Relaxed structures: SnGe4Si

One point defect at a time was put into SnGe4Si: Sn-on-Ge antisite (site 8 of 8); Ge-on-Sn antisite (next to 2 Ge and 2 Si). The perfect cell has 36 atoms. Its lattice was held, and the atoms relaxed.

SnGe4Si (Cm), relaxed in PBEsol (GPAW):
{"group": "Cm", "cell": {"a": 13.539, "b": 4.096, "c": 11.562, "beta": 115.23}, "sites": [["Ge", "2a", 0.0002, 0.5, 0.118], ["Ge", "2a", 0.0031, 0, 0.9983], ["Ge", "2a", 0.1661, 0, 0.9521], ["Ge", "2a", 0.1673, 0.5, 0.8309], ["Ge", "2a", 0.3336, 0, 0.1531], ["Ge", "2a", 0.3362, 0.5, 0.7953], ["Ge", "2a", 0.343, 0, 0.6776], ["Ge", "2a", 0.4973, 0.5, 0.5176], ["Si", "2a", 0.0021, 0.5, 0.6345], ["Si", "2a", 0.1549, 0.5, 0.3225], ["Sn", "2a", 0.1651, 0, 0.4602], ["Sn", "2a", 0.331, 0.5, 0.29]]}

SnGe4Si (Cm), relaxed in LDA (CP2K):
{"group": "Cm", "cell": {"a": 13.337, "b": 4.035, "c": 11.389, "beta": 115.22}, "sites": [["Ge", "2a", 0.003, 0, 0.9983], ["Ge", "2a", 0.1662, 0, 0.9524], ["Ge", "2a", 0.1674, 0.5, 0.8313], ["Ge", "2a", 0.3337, 0, 0.1531], ["Ge", "2a", 0.3362, 0.5, 0.7955], ["Ge", "2a", 0.3428, 0, 0.6779], ["Ge", "2a", 0.4974, 0.5, 0.5171], ["Ge", "2a", 0.4999, 0, 0.1178], ["Si", "2a", 0.0021, 0.5, 0.6345], ["Si", "2a", 0.1551, 0.5, 0.3224], ["Sn", "2a", 0.1651, 0, 0.4602], ["Sn", "2a", 0.3311, 0.5, 0.2894]]}

A neutral Sn-on-Ge antisite (site 8 of 8) in SnGe4Si (Cm), 36-atom cell, relaxed in PBEsol (GPAW):
36
Lattice="6.7695 -6.1445 -0.0014 6.7695 6.1445 -0.0014 -4.9255 0 10.4609" pbc="T T T"
Ge 6.692 -2.048 0.005
Ge 6.154 -4.112 1.245
Ge 6.154 0.016 1.245
Ge 6.238 4.096 1.251
Ge 3.737 0.014 1.605
Ge 10.507 2.034 1.604
Ge 3.841 4.096 1.711
Sn 3.078 -2.048 3.041
Sn 9.807 0.004 3.052
Sn 3.037 2.044 3.053
Si 7.264 -4.093 3.371
Si 7.264 -0.003 3.371
Si 7.315 4.096 3.386
Sn 6.741 -2.048 4.812
Sn -0.03 -0.001 4.815
Sn 6.74 2.049 4.814
Ge 4.205 -2.048 5.418
Ge 10.951 -0.001 5.406
Ge 4.182 2.05 5.407
Si 3.687 -4.104 6.616
Si 3.687 0.008 6.616
Si 3.661 4.096 6.627
Ge 1.327 -4.087 7.08
Ge 1.327 -0.01 7.08
Ge 1.302 4.096 7.082
Ge 0.605 -2.048 8.303
Ge 7.428 0.017 8.3
Ge 0.658 2.032 8.302
Ge 4.979 0.093 8.634
Ge -1.791 1.955 8.635
Ge 4.921 4.096 8.677
Sn 4.328 -2.048 9.968
Ge -2.445 -0.022 9.953
Ge 4.324 2.07 9.952
Ge -4.878 0.004 10.441
Ge 1.891 2.044 10.439

A neutral Sn-on-Ge antisite (site 8 of 8) in SnGe4Si (Cm), 36-atom cell, relaxed in LDA (CP2K):
36
Lattice="6.6685 -6.052 -0.0011 6.6685 6.052 -0.0011 -4.8515 0 10.3044" pbc="T T T"
Ge 6.593 -2.017 0.004
Ge 6.061 -4.049 1.224
Ge 6.061 0.014 1.224
Ge 6.138 4.035 1.231
Ge 3.684 0.013 1.582
Ge 10.352 2.004 1.581
Ge 3.781 4.035 1.685
Sn 3.035 -2.017 2.991
Sn 9.667 0.004 3.002
Sn 2.999 2.013 3.003
Si 7.161 -4.031 3.321
Si 7.161 -0.004 3.321
Si 7.207 4.035 3.334
Sn 6.639 -2.017 4.741
Sn -0.029 -0.001 4.743
Sn 6.64 2.018 4.742
Ge 4.144 -2.017 5.332
Ge 10.79 -0.001 5.321
Ge 4.122 2.018 5.322
Si 3.631 -4.043 6.518
Si 3.631 0.008 6.518
Si 3.606 4.035 6.53
Ge 1.304 -4.026 6.977
Ge 1.304 -0.009 6.977
Ge 1.279 4.035 6.979
Ge 0.594 -2.017 8.182
Ge 7.315 0.017 8.179
Ge 0.647 2.001 8.18
Ge 4.903 0.092 8.51
Ge -1.765 1.926 8.511
Ge 4.847 4.035 8.554
Sn 4.264 -2.017 9.82
Ge -2.408 -0.021 9.808
Ge 4.26 2.039 9.807
Ge -4.806 0.004 10.284
Ge 1.862 2.013 10.283

A neutral Ge-on-Sn antisite (next to 2 Ge and 2 Si) in SnGe4Si (Cm), 36-atom cell, relaxed in PBEsol (GPAW):
36
Lattice="6.7695 -6.1445 -0.0014 6.7695 6.1445 -0.0014 -4.9255 0 10.4609" pbc="T T T"
Ge 6.206 4.096 1.237
Ge 6.182 -4.087 1.27
Ge 6.182 -0.009 1.27
Ge 3.743 0.011 1.606
Ge 10.512 2.037 1.604
Ge 3.772 4.096 1.6
Sn 3.078 -2.048 3.045
Sn 9.791 -0.018 3.045
Sn 3.022 2.066 3.046
Si 7.243 -3.994 3.445
Si 7.243 -0.102 3.445
Si 7.297 4.096 3.379
Ge 6.736 -2.048 4.81
Sn -0.027 0.021 4.813
Sn 6.743 2.027 4.812
Ge 4.312 -2.048 5.383
Ge 10.96 -0.002 5.407
Ge 4.19 2.05 5.409
Si 3.703 -4.083 6.619
Si 3.703 -0.013 6.619
Si 3.642 4.096 6.618
Ge 1.247 4.096 6.987
Ge 1.326 -4.08 7.075
Ge 1.326 -0.016 7.075
Ge 0.622 -2.048 8.315
Ge 7.414 0.001 8.292
Ge 0.644 2.047 8.294
Ge 4.951 0.004 8.684
Ge -1.818 2.044 8.686
Ge 4.917 4.096 8.68
Ge 4.328 -2.048 9.957
Ge -2.446 0.003 9.958
Ge 4.324 2.045 9.956
Ge 1.877 -2.048 10.447
Ge -4.877 0.005 10.446
Ge 1.892 2.043 10.445

A neutral Ge-on-Sn antisite (next to 2 Ge and 2 Si) in SnGe4Si (Cm), 36-atom cell, relaxed in LDA (CP2K):
36
Lattice="6.6685 -6.052 -0.0011 6.6685 6.052 -0.0011 -4.8515 0 10.3044" pbc="T T T"
Ge 6.086 -4.026 1.247
Ge 6.086 -0.009 1.247
Ge 6.109 4.035 1.217
Ge 3.686 0.009 1.584
Ge 10.355 2.008 1.583
Ge 3.714 4.035 1.579
Sn 3.037 -2.017 2.993
Sn 9.653 -0.018 2.993
Sn 2.984 2.035 2.994
Si 7.191 4.035 3.329
Si 7.141 -3.937 3.392
Si 7.141 -0.097 3.392
Ge 6.635 -2.017 4.736
Sn -0.027 0.021 4.742
Sn 6.641 1.997 4.741
Ge 4.249 -2.017 5.299
Ge 10.797 -0.002 5.323
Ge 4.129 2.019 5.324
Si 3.648 -4.022 6.521
Si 3.648 -0.013 6.521
Si 3.59 4.035 6.518
Ge 1.229 4.035 6.885
Ge 1.302 -4.019 6.973
Ge 1.302 -0.016 6.973
Ge 0.613 -2.017 8.193
Ge 7.3 0.001 8.171
Ge 0.632 2.016 8.172
Ge 4.875 0.004 8.56
Ge -1.794 2.013 8.562
Ge 4.844 4.035 8.556
Ge 4.264 -2.017 9.812
Ge -2.408 0.002 9.812
Ge 4.261 2.015 9.811
Ge 1.848 -2.017 10.292
Ge -4.803 0.003 10.29
Ge 1.865 2.014 10.289
